Relaxed structures: CaMg2Ir

In CaMg2Ir, one Mg atom in 16 was replaced by Ag, In or Pb. All runs used one cell of 32 atoms, in which the atoms and the lattice relaxed.

CaMg2Ir (Cmcm), relaxed in HSE06:
{"group": "Cmcm", "cell": {"a": 4.254, "b": 10.422, "c": 8.011}, "sites": [["Ca", "4c", 0, 0.0555, 0.25], ["Ir", "4c", 0, 0.2343, 0.75], ["Mg", "8f", 0, 0.3358, 0.0622]]}

Ag substituting for Mg in CaMg2Ir (Cmcm), 1 in 16, relaxed in r2SCAN:
32
Lattice="-8.4959 0 0 4.248 0.0027 8.0197 4.248 10.2668 0.0033" pbc="T T T"
Mg -4.25 3.462 0.494
Mg 0.002 3.462 0.494
Mg 2.124 8.578 0.517
Ag -2.124 8.797 0.453
Ca -4.283 0.54 1.967
Ca 0.035 0.54 1.967
Ir -2.124 2.716 1.991
Ir 2.124 2.734 2.009
Ca -2.124 5.745 1.971
Ca 2.124 5.716 2.027
Ir 0.016 7.849 2.037
Ir 4.232 7.849 2.037
Mg -4.232 3.452 3.508
Mg -0.016 3.452 3.508
Mg -2.124 8.601 3.499
Mg 2.124 8.559 3.517
Mg -2.124 1.652 4.49
Mg 2.124 1.664 4.509
Mg 0.004 6.797 4.511
Mg 4.244 6.797 4.511
Ir -4.237 2.396 6.017
Ir -0.011 2.396 6.017
Ca -2.124 4.571 6.047
Ca 2.124 4.559 6.008
Ir -2.124 7.548 6.033
Ir 2.124 7.504 5.991
Ca 0.023 9.689 6.041
Ca 4.225 9.689 6.041
Mg -2.124 1.62 7.537
Mg 2.124 1.662 7.517
Mg 0.047 6.859 7.55
Mg 4.201 6.859 7.55

Ag substituting for Mg in CaMg2Ir (Cmcm), 1 in 16, relaxed in PBEsol:
32
Lattice="-8.4521 0 0 4.226 0.0056 8.0098 4.226 10.1222 0.0071" pbc="T T T"
Mg -4.23 3.439 0.489
Mg 0.003 3.439 0.489
Mg 2.113 8.487 0.511
Ag -2.113 8.668 0.459
Ca -4.263 0.542 1.963
Ca 0.037 0.542 1.963
Ir -2.113 2.674 1.989
Ir 2.113 2.692 2.008
Ca 2.113 5.643 2.025
Ca -2.113 5.671 1.971
Ir 0.013 7.739 2.031
Ir 4.213 7.739 2.031
Mg -4.209 3.429 3.512
Mg -0.017 3.429 3.512
Mg -2.113 8.508 3.499
Mg 2.113 8.47 3.52
Mg -2.113 1.605 4.479
Mg 2.113 1.619 4.5
Mg 0.003 6.681 4.501
Mg 4.223 6.681 4.501
Ir -4.214 2.369 6.011
Ir -0.012 2.369 6.011
Ca -2.113 4.5 6.042
Ca 2.113 4.489 6.003
Ir -2.113 7.449 6.026
Ir 2.113 7.411 5.99
Ca 0.025 9.547 6.043
Ca 4.201 9.547 6.043
Mg -2.113 1.565 7.538
Mg 2.113 1.618 7.514
Mg 0.046 6.741 7.548
Mg 4.18 6.741 7.548

Ag substituting for Mg in CaMg2Ir (Cmcm), 1 in 16, relaxed in HSE06:
32
Lattice="-8.5125 0 0 4.2562 0.0009 8.0224 4.2562 10.34 0.001" pbc="T T T"
Mg -4.258 3.472 0.496
Mg 0.002 3.472 0.496
Mg 2.128 8.623 0.518
Ag -2.128 8.852 0.456
Ca -4.285 0.541 1.974
Ca 0.028 0.541 1.974
Ir -2.128 2.735 1.99
Ir 2.128 2.749 2.008
Ca -2.128 5.784 1.968
Ca 2.128 5.752 2.028
Ir 0.022 7.896 2.044
Ir 4.234 7.896 2.044
Mg -4.241 3.465 3.506
Mg -0.016 3.465 3.506
Mg -2.128 8.643 3.491
Mg 2.128 8.597 3.516
Mg -2.128 1.681 4.494
Mg 2.128 1.69 4.51
Mg 0.003 6.854 4.515
Mg 4.254 6.854 4.515
Ir -4.246 2.416 6.016
Ir -0.01 2.416 6.016
Ca -2.128 4.608 6.049
Ca 2.128 4.593 6.01
Ir 2.128 7.549 5.986
Ir -2.128 7.604 6.033
Ca 0.021 9.759 6.033
Ca 4.235 9.759 6.033
Mg -2.128 1.651 7.534
Mg 2.128 1.686 7.515
Mg 0.05 6.926 7.552
Mg 4.207 6.926 7.552

In substituting for Mg in CaMg2Ir (Cmcm), 1 in 16, relaxed in r2SCAN:
32
Lattice="-8.5007 0 0 4.2503 0.0107 8.0167 4.2503 10.3617 0.0135" pbc="T T T"
Mg -4.251 3.488 0.496
Mg 0.001 3.488 0.496
Mg 2.125 8.659 0.522
In -2.125 8.806 0.471
Ca -4.257 0.581 2.001
Ca 0.007 0.581 2.001
Ir -2.125 2.747 2.003
Ir 2.125 2.772 2.013
Ca -2.125 5.763 1.998
Ca 2.125 5.751 2.02
Ir -0.011 7.931 2.01
Ir 4.261 7.931 2.01
Mg -4.241 3.488 3.514
Mg -0.01 3.488 3.514
Mg -2.125 8.677 3.535
Mg 2.125 8.656 3.521
Mg -2.125 1.69 4.507
Mg 2.125 1.7 4.511
Mg -0.004 6.874 4.513
Mg 4.254 6.874 4.513
Ir -4.246 2.434 6.016
Ir -0.005 2.434 6.016
Ca -2.125 4.605 6.029
Ca 2.125 4.603 6.009
Ir -2.125 7.627 6.032
Ir 2.125 7.594 6.021
Ca -0.001 9.797 6.04
Ca 4.251 9.797 6.04
Mg -2.125 1.679 7.535
Mg 2.125 1.703 7.521
Mg -0.003 6.871 7.528
Mg 4.254 6.871 7.528

In substituting for Mg in CaMg2Ir (Cmcm), 1 in 16, relaxed in PBEsol:
32
Lattice="-8.4532 0 0 4.2266 0.0118 8.0114 4.2266 10.2152 0.0151" pbc="T T T"
Mg -4.227 3.463 0.491
Mg 0 3.463 0.491
Mg 2.113 8.566 0.513
In -2.113 8.692 0.469
Ca -4.235 0.581 2.001
Ca 0.008 0.581 2.001
Ir -2.113 2.705 2.002
Ir 2.113 2.73 2.013
Ca -2.113 5.69 1.997
Ca 2.113 5.679 2.018
Ir -0.011 7.818 2.008
Ir 4.238 7.818 2.008
Mg -4.217 3.465 3.519
Mg -0.01 3.465 3.519
Mg -2.113 8.581 3.541
Mg 2.113 8.562 3.526
Mg -2.113 1.641 4.498
Mg 2.113 1.651 4.502
Mg -0.004 6.753 4.504
Mg 4.23 6.753 4.504
Ir -4.222 2.405 6.012
Ir -0.004 2.405 6.012
Ca -2.113 4.532 6.024
Ca 2.113 4.53 6.008
Ir -2.113 7.521 6.028
Ir 2.113 7.493 6.02
Ca 0.001 9.65 6.039
Ca 4.225 9.65 6.039
Mg -2.113 1.632 7.537
Mg 2.113 1.653 7.524
Mg -0.005 6.749 7.529
Mg 4.231 6.749 7.529

In substituting for Mg in CaMg2Ir (Cmcm), 1 in 16, relaxed in HSE06:
32
Lattice="-8.5181 0 0 4.259 0.0077 8.0006 4.259 10.4457 0.0095" pbc="T T T"
Mg -4.261 3.505 0.496
Mg 0.002 3.505 0.496
Mg 2.13 8.718 0.516
In -2.13 8.855 0.473
Ca -4.262 0.587 1.998
Ca 0.003 0.587 1.998
Ir -2.13 2.774 1.999
Ir 2.13 2.794 2.008
Ca -2.13 5.809 1.997
Ca 2.13 5.797 2.014
Ir -0.01 7.998 2.002
Ir 4.269 7.998 2.002
Mg -4.251 3.502 3.504
Mg -0.008 3.502 3.504
Mg -2.13 8.735 3.524
Mg 2.13 8.713 3.51
Mg -2.13 1.714 4.498
Mg 2.13 1.723 4.502
Mg -0.002 6.941 4.501
Mg 4.261 6.941 4.501
Ir -4.255 2.449 6.002
Ir -0.004 2.449 6.002
Ca -2.13 4.639 6.013
Ca 2.13 4.64 5.996
Ir -2.13 7.681 6.013
Ir 2.13 7.655 6.008
Ca -0.003 9.874 6.025
Ca 4.262 9.874 6.025
Mg -2.13 1.7 7.517
Mg 2.13 1.728 7.504
Mg -0.006 6.934 7.507
Mg 4.265 6.934 7.507

Pb substituting for Mg in CaMg2Ir (Cmcm), 1 in 16, relaxed in r2SCAN:
32
Lattice="-8.5137 0 0 4.2568 0.0154 8.0125 4.2568 10.3931 0.0194" pbc="T T T"
Pb -2.128 8.953 0.442
Mg -4.258 3.498 0.497
Mg 0.002 3.498 0.497
Mg 2.128 8.671 0.535
Ca -4.249 0.596 2.016
Ca -0.008 0.596 2.016
Ir -2.128 2.771 2.003
Ir 2.128 2.797 2.021
Ca -2.128 5.795 1.983
Ca 2.128 5.768 2.033
Ir -0.018 7.958 2.013
Ir 4.275 7.958 2.013
Mg -4.244 3.502 3.516
Mg -0.013 3.502 3.516
Mg 2.128 8.646 3.525
Mg -2.128 8.697 3.553
Mg -2.128 1.7 4.51
Mg 2.128 1.709 4.508
Mg -0.006 6.888 4.511
Mg 4.263 6.888 4.511
Ir -4.253 2.438 6.013
Ir -0.004 2.438 6.013
Ca -2.128 4.616 6.03
Ca 2.128 4.607 6.009
Ir -2.128 7.647 6.038
Ir 2.128 7.563 6.014
Ca -0.012 9.825 6.032
Ca 4.269 9.825 6.032
Mg -2.128 1.702 7.537
Mg 2.128 1.711 7.521
Mg -0.006 6.886 7.528
Mg 4.263 6.886 7.528

Pb substituting for Mg in CaMg2Ir (Cmcm), 1 in 16, relaxed in PBEsol:
32
Lattice="-8.4661 0 0 4.233 0.0148 8.01 4.233 10.2471 0.0189" pbc="T T T"
Pb -2.117 8.825 0.443
Mg -4.234 3.474 0.491
Mg 0.001 3.474 0.491
Mg 2.117 8.582 0.523
Ca -4.227 0.596 2.015
Ca -0.006 0.596 2.015
Ir -2.117 2.727 2.003
Ir 2.117 2.753 2.021
Ca -2.117 5.718 1.982
Ca 2.117 5.697 2.03
Ir -0.016 7.844 2.011
Ir 4.249 7.844 2.011
Mg -4.221 3.479 3.522
Mg -0.012 3.479 3.522
Mg 2.117 8.559 3.53
Mg -2.117 8.601 3.558
Mg -2.117 1.65 4.502
Mg 2.117 1.658 4.5
Mg -0.006 6.768 4.502
Mg 4.239 6.768 4.502
Ir -4.231 2.409 6.011
Ir -0.002 2.409 6.011
Ca -2.117 4.543 6.023
Ca 2.117 4.534 6.008
Ir -2.117 7.541 6.034
Ir 2.117 7.466 6.014
Ca -0.009 9.677 6.03
Ca 4.242 9.677 6.03
Mg -2.117 1.662 7.539
Mg 2.117 1.659 7.526
Mg -0.01 6.76 7.53
Mg 4.243 6.76 7.53

Pb substituting for Mg in CaMg2Ir (Cmcm), 1 in 16, relaxed in HSE06:
32
Lattice="-8.535 0 0 4.2675 0.0132 7.9901 4.2675 10.4744 0.0165" pbc="T T T"
Pb -2.134 9.01 0.444
Mg -4.272 3.514 0.495
Mg 0.005 3.514 0.495
Mg 2.134 8.724 0.532
Ca -4.256 0.601 2.01
Ca -0.011 0.601 2.01
Ir -2.134 2.797 1.997
Ir 2.134 2.82 2.014
Ca -2.134 5.84 1.978
Ca 2.134 5.812 2.026
Ir -0.024 8.025 2.001
Ir 4.292 8.025 2.001
Mg -4.256 3.516 3.503
Mg -0.012 3.516 3.503
Mg 2.134 8.695 3.509
Mg -2.134 8.755 3.542
Mg -2.134 1.724 4.497
Mg 2.134 1.732 4.497
Mg -0.004 6.955 4.496
Mg 4.271 6.955 4.496
Ir -4.265 2.452 5.994
Ir -0.003 2.452 5.994
Ca -2.134 4.648 6.012
Ca 2.134 4.644 5.991
Ir 2.134 7.624 6.003
Ir -2.134 7.703 6.017
Ca -0.014 9.901 6.016
Ca 4.282 9.901 6.016
Mg -2.134 1.713 7.514
Mg 2.134 1.74 7.498
Mg -0.007 6.948 7.502
Mg 4.275 6.948 7.502
